Relaxed structures: SnBr2

One point defect at a time was put into SnBr2: Br vacancy (1-fold site); Br vacancy (2-fold site); Br interstitial. The perfect cell has 24 atoms. Its lattice was held, and the atoms relaxed.

SnBr2 (Pnma), relaxed in r2SCAN+rVV10 (VASP):
{"group": "Pnma", "cell": {"a": 8.574, "b": 4.186, "c": 10.439}, "sites": [["Br", "4c", 0.0119, 0.25, 0.32], ["Br", "4c", 0.1668, 0.75, 0.0516], ["Sn", "4c", 0.1252, 0.25, 0.8317]]}

SnBr2 (Pnma), relaxed in LDA (CP2K):
{"group": "Pnma", "cell": {"a": 8.083, "b": 4.132, "c": 10.365}, "sites": [["Br", "4c", 0.013, 0.25, 0.3145], ["Br", "4c", 0.1752, 0.75, 0.0509], ["Sn", "4c", 0.1452, 0.25, 0.8387]]}

A neutral Br vacancy (2-fold site) in SnBr2 (Pnma), 24-atom cell, spin-polarized, relaxed in r2SCAN+rVV10 (VASP):
23
Lattice="0 -8.3721 0 8.5743 0 0 0 4.186 10.4394" pbc="T T T"
Br 7.126 -5.329 0.544
Br 7.126 -0.95 0.544
Br 4.14 -7.326 1.848
Sn 1.004 -5.471 1.821
Sn 1.004 -0.808 1.821
Br 4.194 -3.14 1.888
Br 8.5 -3.14 3.248
Sn 5.32 -5.223 3.454
Sn 5.32 -1.056 3.454
Br 2.837 -5.264 4.677
Br 2.837 -1.015 4.677
Br 5.706 -3.14 5.71
Br 5.759 1.047 5.754
Sn 3.204 -3.14 6.973
Sn 3.26 1.047 7.022
Br 0.13 -5.251 7.098
Br 0.13 -1.028 7.098
Br 4.414 -1.079 8.553
Br 4.414 3.172 8.553
Sn 7.498 -3.14 8.65
Sn 7.594 1.047 8.741
Br 1.457 -3.14 9.848
Br 1.453 1.047 9.961

A neutral Br vacancy (2-fold site) in SnBr2 (Pnma), 24-atom cell, spin-polarized, relaxed in rev-vdW-DF2 (VASP):
23
Lattice="0 -8.4005 0 8.4712 0 0 0 4.2003 10.448" pbc="T T T"
Br 7.026 -5.337 0.548
Br 7.026 -0.963 0.548
Br 4.09 -7.35 1.847
Sn 1.093 -5.452 1.802
Sn 1.093 -0.848 1.802
Br 4.119 -3.15 1.895
Br 8.389 -3.15 3.258
Sn 5.321 -5.232 3.474
Sn 5.321 -1.069 3.474
Br 2.768 -5.293 4.688
Br 2.768 -1.007 4.688
Br 5.649 -3.15 5.711
Br 5.731 1.05 5.732
Sn 3.068 -3.15 6.973
Sn 3.15 1.05 7.017
Br 0.131 -5.263 7.109
Br 0.131 -1.037 7.109
Br 4.369 -1.086 8.55
Br 4.369 3.186 8.55
Sn 7.326 -3.15 8.676
Sn 7.428 1.05 8.769
Br 1.461 -3.15 9.854
Br 1.46 1.05 9.967

A neutral Br vacancy (2-fold site) in SnBr2 (Pnma), 24-atom cell, spin-polarized, relaxed in LDA (CP2K):
23
Lattice="0 -8.2635 0 8.0825 0 0 0 4.1318 10.3647" pbc="T T T"
Br 6.661 -5.245 0.533
Br 6.661 -0.952 0.533
Sn 1.127 -5.378 1.734
Sn 1.127 -0.819 1.734
Br 3.923 -7.231 1.864
Br 3.925 -3.099 1.942
Br 7.981 -3.099 3.181
Sn 5.163 -5.134 3.504
Sn 5.163 -1.064 3.504
Br 2.599 -5.213 4.646
Br 2.599 -0.985 4.646
Br 5.433 -3.099 5.662
Br 5.51 1.033 5.691
Sn 2.826 -3.099 6.858
Sn 2.92 1.033 6.92
Br 0.13 -5.175 7.095
Br 0.13 -1.023 7.095
Br 4.169 -1.077 8.426
Br 4.169 3.143 8.426
Sn 6.898 -3.099 8.665
Sn 7.018 1.033 8.751
Br 1.44 -3.099 9.767
Br 1.44 1.033 9.893

A neutral Br interstitial in SnBr2 (Pnma), 24-atom cell, relaxed in r2SCAN+rVV10 (VASP):
25
Lattice="0 -8.3721 0 8.5743 0 0 0 4.186 10.4394" pbc="T T T"
Br 7.207 -1.047 0.422
Br 7.047 -5.233 0.706
Sn 1.338 -1.047 1.183
Br 4.137 -7.527 1.873
Br 4.137 -2.938 1.873
Sn 0.941 -5.233 2.075
Br 0.345 -2.658 3.066
Br 0.345 0.565 3.066
Sn 5.126 -5.233 3.463
Sn 5.41 -1.047 3.543
Br 7.856 -5.233 4.301
Br 2.971 -1.047 4.826
Br 2.654 -5.233 4.854
Br 5.633 -3.241 5.817
Br 5.633 1.148 5.817
Sn 3.149 -3.117 7.045
Br 8.561 -1.047 7.006
Sn 3.149 1.024 7.045
Br 0.157 -5.233 7.489
Br 4.428 -1.047 8.604
Sn 7.389 -3.077 8.735
Sn 7.389 0.984 8.735
Br 4.277 3.14 8.674
Br 1.401 -2.882 9.867
Br 1.401 0.789 9.867

A neutral Br interstitial in SnBr2 (Pnma), 24-atom cell, relaxed in rev-vdW-DF2 (VASP):
25
Lattice="0 -8.4005 0 8.4712 0 0 0 4.2003 10.448" pbc="T T T"
Br 7.109 -1.05 0.412
Br 6.931 -5.25 0.696
Sn 1.45 -1.05 1.198
Br 4.105 -7.545 1.876
Br 4.105 -2.955 1.876
Sn 0.98 -5.25 2.042
Br 0.286 -2.67 3.066
Br 0.286 0.57 3.066
Sn 5.081 -5.25 3.422
Sn 5.453 -1.05 3.639
Br 7.773 -5.25 4.333
Br 2.608 -5.25 4.849
Br 2.907 -1.05 4.811
Br 5.581 -3.225 5.816
Br 5.581 1.125 5.816
Sn 3.022 -3.111 7.046
Br 0.011 -1.05 7.002
Sn 3.022 1.011 7.046
Br 0.187 -5.25 7.505
Br 4.377 -1.05 8.615
Br 4.235 3.15 8.656
Sn 7.24 -3.1 8.763
Sn 7.24 1 8.763
Br 1.408 -2.867 9.875
Br 1.408 0.767 9.875

A neutral Br interstitial in SnBr2 (Pnma), 24-atom cell, relaxed in LDA (CP2K):
25
Lattice="0 -8.2635 0 8.0825 0 0 0 4.1318 10.3647" pbc="T T T"
Br 6.746 -1.033 0.391
Br 6.555 -5.165 0.691
Sn 1.509 -1.033 1.137
Br 3.988 -7.407 1.939
Br 3.988 -2.923 1.939
Sn 0.98 -5.165 1.95
Br 0.257 -2.623 2.947
Br 0.257 0.557 2.947
Sn 4.892 -5.165 3.449
Sn 5.339 -1.033 3.737
Br 7.471 -5.165 4.339
Br 2.467 -5.165 4.791
Br 2.727 -1.033 4.758
Br 5.345 -3.174 5.794
Br 5.345 1.108 5.794
Sn 2.771 -3.037 6.956
Br 0.006 -1.033 6.957
Sn 2.771 0.971 6.956
Br 0.162 -5.165 7.448
Br 4.153 -1.033 8.503
Br 4.022 3.099 8.552
Sn 6.827 -3.067 8.741
Sn 6.827 1.001 8.741
Br 1.369 -2.792 9.784
Br 1.369 0.726 9.784
